Trigonal PdAg2CuIn2 from first principles

PdAg2CuIn2 was built from NiAg2CuIn2 (P3m1; itself made from Cu2In by substitution) by replacing Ni by Pd.

r2SCAN: meta-GGA DFT (VASP), gave the structure
PBEsol: plane-wave DFT (GPAW), relaxed for itself
SevenNet-0: machine-learned potential, relaxed for itself
SOGGA: plane-wave DFT (VASP), relaxed for itself

Computing times, on virtual CPUs of a shared Intel Xeon server
Method | k-points | One run
r2SCAN (VASP) | 10×10×7 | not given
PBEsol (GPAW) | 10×10×7 | 1.9 min on 6 CPUs
SOGGA (VASP) | 10×10×7 | not given
SevenNet-0 | n/a | under 1 s on 1 CPU
One run is the wall time to compute the 6-atom cell from scratch, at fixed geometry with those k-points, plus any analysis of its bands, orbitals and charges, which differs between methods.

A machine-learned potential finds that this structure, once disturbed, distorts and gains at least 9 meV per atom. SOGGA is a GGA for solids, which keeps the gradient expansion to second order. The density of states is a broadened average over interpolated bands, and can be 20% or more from the value at the Fermi level itself.

The crystal is trigonal (P3m1). Its primitive cell in POSCAR format:
PdAg2CuIn2
1.0
-2.2936 -3.9726 0
4.5872 0 0
0 0 5.6869
Pd Cu Ag In
1 1 2 2
Direct
0.6667 0.3333 0.1905
0 0 0.4805
0 0 0.9915
0.3333 0.6667 0.8336
0.6667 0.3333 0.6784
0.3333 0.6667 0.3254

Property | r2SCAN | PBEsol | SevenNet-0 | SOGGA
Formation energy (eV/atom) | −0.140 | −0.148 | −0.121 | −0.152
Volume per atom (Å³) | 17.27 | 16.80 | 17.88 | 16.58
Density of states at E_F (states/eV per atom) | 0.25 | 0.26 | n/a | 0.26

It has no band gap in r2SCAN.

At 0 K, SevenNet-0 finds almost no stiffness against one strain.